Tetragonal YGe3 from first principles

This crystal was built from YSi3 (I4/mmm) by replacing Si by Ge.

Method
r2SCAN: meta-GGA DFT (our DFT code), gave the structure
PBEsol: plane-wave DFT (our DFT code), relaxed for itself
MACE-MPA-0: machine-learned potential, relaxed for itself
HISS: hybrid DFT (our DFT code), relaxed for itself

Computing times, on virtual CPUs of a shared AMD EPYC server
Method | k-points | One run
r2SCAN (our DFT code) | 6×6×6 | 1.7 min on 1 CPU
PBEsol (our DFT code) | 6×6×6 | 72 s on 1 CPU
SCAN (VASP) | 6×6×6 | not given
TM (VASP) | 6×6×6 | not given
HSE06 (our DFT code) | 6×6×6 | 1.7 min on 16 CPUs
HISS (our DFT code) | 6×6×6 | 59 s on 16 CPUs
MACE-MPA-0 | n/a | under 1 s on 1 CPU
One run is the wall time to compute the 16-atom cell from scratch, at fixed geometry with those k-points, plus any analysis of its bands, orbitals and charges, which differs between methods.

r2SCAN: This metal's shear constants change too much with the k-mesh or smearing to give. HISS tends to make a metal's bands too wide and its moments too large, so a GGA is often nearer to measurement. HISS is a doubly range-separated hybrid on PBE, with exact exchange only at middle range. The density of states is a broadened average over interpolated bands, and can be 20% or more from the value at the Fermi level itself.

Structure
{"space_group": "I4/mmm (No. 139)", "abc_angstrom": [7.762, 7.762, 10.695], "angles": [90, 90, 90], "sites": [["Ge", "8i", 0, 0.3187, 0], ["Ge", "16m", 0.3067, 0.3067, 0.1295], ["Y", "4d", 0, 0.5, 0.25], ["Y", "4e", 0, 0, 0.1687]]}

Properties
Property | Method and value
Formation energy (eV/atom) | r2SCAN gives −0.370, PBEsol gives −0.475, MACE-MPA-0 gives −0.388
Volume per atom (Å³) | r2SCAN gives 20.14, PBEsol gives 19.53, MACE-MPA-0 gives 20.48, HISS gives 19.74
Bulk modulus (GPa) | r2SCAN gives 64, PBEsol gives 76, MACE-MPA-0 gives 58
Density of states within 0.4 eV of E_F (states/eV per atom) | r2SCAN gives 0.40, PBEsol gives 0.42, HISS gives 0.35
Highest phonon at Γ (cm⁻¹) | PBEsol gives 200, MACE-MPA-0 gives 170

It has no band gap in r2SCAN, and the states at the Fermi level are mainly Ge p and Y d. It has none in HSE06 or HISS either.

Stability
At 0 K, PBEsol finds no imaginary vibration at the zone centre.